Relaxed structures: Nb2CP

Films of Nb2CP with (11-20) faces were cut to different thicknesses. Each has the bulk's composition, and bare surfaces. Indices refer to the conventional cell of the ordered crystal (P63/mmc). The in-plane lattice was held at the bulk's, and all atoms relaxed.

The (11-20) surface of Nb2CP (P63/mmc), 4.9 Å film, relaxed in r2SCAN (VASP):
24
Lattice="11.5397 0 0 0 5.7241 0 0 0 16.2673" pbc="T T F"
P 2.885 0.723 6.217
P 8.655 5.002 6.217
C 0 2.862 6.633
C 5.77 2.862 6.633
Nb 6.937 1.075 6.706
Nb 10.373 1.075 6.706
Nb 1.167 4.649 6.706
Nb 4.603 4.649 6.706
C 0 0 8.134
C 5.77 0 8.134
Nb 1.284 1.848 8.134
Nb 4.486 1.848 8.134
P 8.655 1.966 8.134
P 2.885 3.758 8.134
Nb 7.053 3.876 8.134
Nb 10.256 3.876 8.134
Nb 6.937 1.075 9.561
Nb 10.373 1.075 9.561
C 0 2.862 9.634
C 5.77 2.862 9.634
Nb 1.167 4.649 9.561
Nb 4.603 4.649 9.561
P 2.885 0.723 10.05
P 8.655 5.002 10.05

The (11-20) surface of Nb2CP (P63/mmc), 4.9 Å film, relaxed in PBEsol (Quantum ESPRESSO):
24
Lattice="11.5407 0 0 0 5.6584 0 0 0 16.2673" pbc="T T F"
P 2.885 0.739 6.287
P 8.656 4.919 6.287
C 0 2.829 6.629
C 5.77 2.829 6.629
Nb 6.916 1.044 6.698
Nb 10.395 1.044 6.698
Nb 1.146 4.614 6.698
Nb 4.625 4.614 6.698
C 0 0 8.134
C 5.77 0 8.134
Nb 1.288 1.836 8.134
Nb 4.482 1.836 8.134
P 8.656 1.89 8.134
P 2.885 3.768 8.134
Nb 7.058 3.823 8.134
Nb 10.253 3.823 8.134
Nb 6.916 1.044 9.569
Nb 10.395 1.044 9.569
C 0 2.829 9.638
C 5.77 2.829 9.638
Nb 1.146 4.614 9.569
Nb 4.625 4.614 9.569
P 2.885 0.739 9.98
P 8.656 4.919 9.98

The (11-20) surface of Nb2CP (P63/mmc), 6.5 Å film, relaxed in r2SCAN (VASP):
32
Lattice="11.5397 0 0 0 5.7241 0 0 0 17.9009" pbc="T T F"
P 2.885 0.711 6.225
P 8.655 5.013 6.225
C 0 2.862 6.586
C 5.77 2.862 6.586
Nb 6.89 1.03 6.692
Nb 10.419 1.03 6.692
Nb 1.121 4.694 6.692
Nb 4.649 4.694 6.692
Nb 1.225 1.9 8.116
Nb 4.545 1.9 8.116
P 8.655 1.889 8.113
P 2.885 3.835 8.113
Nb 6.995 3.824 8.116
Nb 10.314 3.824 8.116
C 0 0 8.182
C 5.77 0 8.182
C 0 2.862 9.719
C 5.77 2.862 9.719
P 2.885 0.973 9.788
Nb 6.995 0.962 9.785
Nb 10.314 0.962 9.785
Nb 1.225 4.762 9.785
Nb 4.545 4.762 9.785
P 8.655 4.751 9.788
Nb 1.121 1.832 11.209
Nb 4.649 1.832 11.209
Nb 6.89 3.892 11.209
Nb 10.419 3.892 11.209
C 0 0 11.315
C 5.77 0 11.315
P 8.655 2.151 11.676
P 2.885 3.573 11.676

The (11-20) surface of Nb2CP (P63/mmc), 6.5 Å film, relaxed in PBEsol (Quantum ESPRESSO):
32
Lattice="11.5407 0 0 0 5.6584 0 0 0 17.9009" pbc="T T F"
P 2.885 0.731 6.314
P 8.656 4.927 6.314
C 0 2.829 6.6
C 5.77 2.829 6.6
Nb 6.901 1.018 6.709
Nb 10.41 1.018 6.709
Nb 1.131 4.64 6.709
Nb 4.639 4.64 6.709
Nb 1.222 1.868 8.121
Nb 4.549 1.868 8.121
P 8.656 1.87 8.123
P 2.885 3.789 8.123
Nb 6.992 3.79 8.121
Nb 10.319 3.79 8.121
C 0 0 8.18
C 5.77 0 8.18
C 0 2.829 9.721
C 5.77 2.829 9.721
P 2.885 0.959 9.777
Nb 6.992 0.961 9.78
Nb 10.319 0.961 9.78
Nb 1.222 4.697 9.78
Nb 4.549 4.697 9.78
P 8.656 4.699 9.777
Nb 1.131 1.811 11.192
Nb 4.639 1.811 11.192
Nb 6.901 3.848 11.192
Nb 10.41 3.848 11.192
C 0 0 11.301
C 5.77 0 11.301
P 8.656 2.098 11.587
P 2.885 3.56 11.587

The (11-20) surface of Nb2CP (P63/mmc), 8.2 Å film, relaxed in r2SCAN (VASP):
40
Lattice="11.5397 0 0 0 5.7241 0 0 0 19.5346" pbc="T T F"
P 2.885 0.729 6.237
P 8.655 4.995 6.237
C 0 2.862 6.6
C 5.77 2.862 6.6
Nb 6.929 1.049 6.691
Nb 10.38 1.049 6.691
Nb 1.16 4.675 6.691
Nb 4.61 4.675 6.691
C 0 0 8.111
C 5.77 0 8.111
Nb 1.209 1.883 8.132
Nb 4.561 1.883 8.132
P 8.655 1.928 8.117
P 2.885 3.796 8.117
Nb 6.978 3.841 8.132
Nb 10.331 3.841 8.132
P 2.885 0.931 9.767
Nb 6.931 0.946 9.767
Nb 10.379 0.946 9.767
C 0 2.862 9.767
C 5.77 2.862 9.767
Nb 1.161 4.778 9.767
Nb 4.609 4.778 9.767
P 8.655 4.793 9.767
C 0 0 11.423
C 5.77 0 11.423
Nb 1.209 1.883 11.403
Nb 4.561 1.883 11.403
P 8.655 1.928 11.417
P 2.885 3.796 11.417
Nb 6.978 3.841 11.403
Nb 10.331 3.841 11.403
Nb 6.929 1.049 12.844
Nb 10.38 1.049 12.844
Nb 1.16 4.675 12.844
Nb 4.61 4.675 12.844
C 0 2.862 12.935
C 5.77 2.862 12.935
P 2.885 0.729 13.297
P 8.655 4.995 13.297

The (11-20) surface of Nb2CP (P63/mmc), 8.2 Å film, relaxed in PBEsol (Quantum ESPRESSO):
40
Lattice="11.5407 0 0 0 5.6584 0 0 0 19.5346" pbc="T T F"
P 2.885 0.749 6.329
P 8.656 4.91 6.329
C 0 2.829 6.618
C 5.77 2.829 6.618
Nb 6.928 1.031 6.714
Nb 10.384 1.031 6.714
Nb 1.157 4.628 6.714
Nb 4.613 4.628 6.714
C 0 0 8.134
C 5.77 0 8.134
Nb 1.21 1.861 8.148
Nb 4.56 1.861 8.148
P 8.656 1.898 8.135
P 2.885 3.76 8.135
Nb 6.98 3.798 8.148
Nb 10.331 3.798 8.148
P 2.885 0.922 9.767
Nb 6.929 0.94 9.767
Nb 10.382 0.94 9.767
C 0 2.829 9.767
C 5.77 2.829 9.767
Nb 1.159 4.718 9.767
Nb 4.612 4.718 9.767
P 8.656 4.737 9.767
C 0 0 11.401
C 5.77 0 11.401
Nb 1.21 1.861 11.387
Nb 4.56 1.861 11.387
P 8.656 1.898 11.4
P 2.885 3.76 11.4
Nb 6.98 3.798 11.387
Nb 10.331 3.798 11.387
Nb 6.928 1.031 12.821
Nb 10.384 1.031 12.821
Nb 1.157 4.628 12.821
Nb 4.613 4.628 12.821
C 0 2.829 12.917
C 5.77 2.829 12.917
P 2.885 0.749 13.206
P 8.656 4.91 13.206
